Relaxed structures: Sr2Au3ZnGa4

In Sr2Au3ZnGa4, every Au atom was replaced by Ni, Pd, Cd or Hg. Each began in the structure of Sr2Au3ZnGa4, and the atoms and the lattice relaxed within its symmetry.

Sr2Au3ZnGa4 (P-4m2), relaxed in HSE06:
{"group": "P-4m2", "cell": {"a": 4.475, "c": 10.695}, "sites": [["Au", "1a", 0, 0, 0], ["Au", "2g", 0, 0.5, 0.6299], ["Ga", "1c", 0.5, 0.5, 0.5], ["Ga", "1d", 0, 0, 0.5], ["Ga", "2g", 0, 0.5, 0.8714], ["Sr", "2g", 0, 0.5, 0.2492], ["Zn", "1b", 0.5, 0.5, 0]]}

Sr2Ni3ZnGa4 (P-4m2), relaxed in r2SCAN:
{"group": "P-4m2", "cell": {"a": 4.281, "c": 9.927}, "sites": [["Ga", "1c", 0.5, 0.5, 0.5], ["Ga", "1d", 0, 0, 0.5], ["Ga", "2g", 0, 0.5, 0.8697], ["Ni", "1a", 0, 0, 0], ["Ni", "2g", 0, 0.5, 0.6208], ["Sr", "2g", 0, 0.5, 0.2497], ["Zn", "1b", 0.5, 0.5, 0]]}

Sr2Ni3ZnGa4 (P-4m2), relaxed in HSE06 (doubtful: it relaxed to a cell whose proportions differ from the given one's by over 8%):
{"group": "P-4m2", "cell": {"a": 4.417, "c": 9.474}, "sites": [["Ga", "1c", 0.5, 0.5, 0.5], ["Ga", "1d", 0, 0, 0.5], ["Ga", "2g", 0, 0.5, 0.8674], ["Ni", "1a", 0, 0, 0], ["Ni", "2g", 0, 0.5, 0.6094], ["Sr", "2g", 0, 0.5, 0.2469], ["Zn", "1b", 0.5, 0.5, 0]]}

Sr2Pd3ZnGa4 (P-4m2), relaxed in r2SCAN:
{"group": "P-4m2", "cell": {"a": 4.411, "c": 10.296}, "sites": [["Ga", "1c", 0.5, 0.5, 0.5], ["Ga", "1d", 0, 0, 0.5], ["Ga", "2g", 0, 0.5, 0.8746], ["Pd", "1a", 0, 0, 0], ["Pd", "2g", 0, 0.5, 0.6266], ["Sr", "2g", 0, 0.5, 0.2482], ["Zn", "1b", 0.5, 0.5, 0]]}

Sr2Pd3ZnGa4 (P-4m2), relaxed in HSE06:
{"group": "P-4m2", "cell": {"a": 4.462, "c": 10.219}, "sites": [["Ga", "1c", 0.5, 0.5, 0.5], ["Ga", "1d", 0, 0, 0.5], ["Ga", "2g", 0, 0.5, 0.8741], ["Pd", "1a", 0, 0, 0], ["Pd", "2g", 0, 0.5, 0.6246], ["Sr", "2g", 0, 0.5, 0.2481], ["Zn", "1b", 0.5, 0.5, 0]]}

Sr2Cd3ZnGa4 (P-4m2), relaxed in r2SCAN:
{"group": "P-4m2", "cell": {"a": 4.454, "c": 11.55}, "sites": [["Cd", "1a", 0, 0, 0], ["Cd", "2g", 0, 0.5, 0.6399], ["Ga", "1c", 0.5, 0.5, 0.5], ["Ga", "1d", 0, 0, 0.5], ["Ga", "2g", 0, 0.5, 0.8702], ["Sr", "2g", 0, 0.5, 0.2427], ["Zn", "1b", 0.5, 0.5, 0]]}

Sr2Cd3ZnGa4 (P-4m2), relaxed in HSE06:
{"group": "P-4m2", "cell": {"a": 4.467, "c": 11.748}, "sites": [["Cd", "1a", 0, 0, 0], ["Cd", "2g", 0, 0.5, 0.6408], ["Ga", "1c", 0.5, 0.5, 0.5], ["Ga", "1d", 0, 0, 0.5], ["Ga", "2g", 0, 0.5, 0.869], ["Sr", "2g", 0, 0.5, 0.2418], ["Zn", "1b", 0.5, 0.5, 0]]}

Sr2Hg3ZnGa4 (P-4m2), relaxed in r2SCAN:
{"group": "P-4m2", "cell": {"a": 4.479, "c": 11.379}, "sites": [["Ga", "1c", 0.5, 0.5, 0.5], ["Ga", "1d", 0, 0, 0.5], ["Ga", "2g", 0, 0.5, 0.8717], ["Hg", "1a", 0, 0, 0], ["Hg", "2g", 0, 0.5, 0.6404], ["Sr", "2g", 0, 0.5, 0.2438], ["Zn", "1b", 0.5, 0.5, 0]]}

Sr2Hg3ZnGa4 (P-4m2), relaxed in HSE06:
{"group": "P-4m2", "cell": {"a": 4.491, "c": 11.528}, "sites": [["Ga", "1c", 0.5, 0.5, 0.5], ["Ga", "1d", 0, 0, 0.5], ["Ga", "2g", 0, 0.5, 0.8705], ["Hg", "1a", 0, 0, 0], ["Hg", "2g", 0, 0.5, 0.6409], ["Sr", "2g", 0, 0.5, 0.2435], ["Zn", "1b", 0.5, 0.5, 0]]}

Sr2Pd3ZnGa4 (P-4m2), held on the lattice of Sr2Au3ZnGa4, relaxed in PBEsol:
{"group": "P-4m2", "cell": {"a": 4.419, "c": 10.563}, "sites": [["Ga", "1c", 0.5, 0.5, 0.5], ["Ga", "1d", 0, 0, 0.5], ["Ga", "2g", 0, 0.5, 0.8729], ["Pd", "1a", 0, 0, 0], ["Pd", "2g", 0, 0.5, 0.6268], ["Sr", "2g", 0, 0.5, 0.2491], ["Zn", "1b", 0.5, 0.5, 0]]}

Sr2Pd3ZnGa4 (P-4m2), held on the lattice of Sr2Au3ZnGa4, relaxed in r2SCAN:
{"group": "P-4m2", "cell": {"a": 4.455, "c": 10.616}, "sites": [["Ga", "1c", 0.5, 0.5, 0.5], ["Ga", "1d", 0, 0, 0.5], ["Ga", "2g", 0, 0.5, 0.8745], ["Pd", "1a", 0, 0, 0], ["Pd", "2g", 0, 0.5, 0.6259], ["Sr", "2g", 0, 0.5, 0.2488], ["Zn", "1b", 0.5, 0.5, 0]]}

Sr2Pd3ZnGa4 (P-4m2), held on the lattice of Sr2Au3ZnGa4, relaxed in HSE06:
{"group": "P-4m2", "cell": {"a": 4.475, "c": 10.694}, "sites": [["Ga", "1c", 0.5, 0.5, 0.5], ["Ga", "1d", 0, 0, 0.5], ["Ga", "2g", 0, 0.5, 0.8735], ["Pd", "1a", 0, 0, 0], ["Pd", "2g", 0, 0.5, 0.6259], ["Sr", "2g", 0, 0.5, 0.2491], ["Zn", "1b", 0.5, 0.5, 0]]}
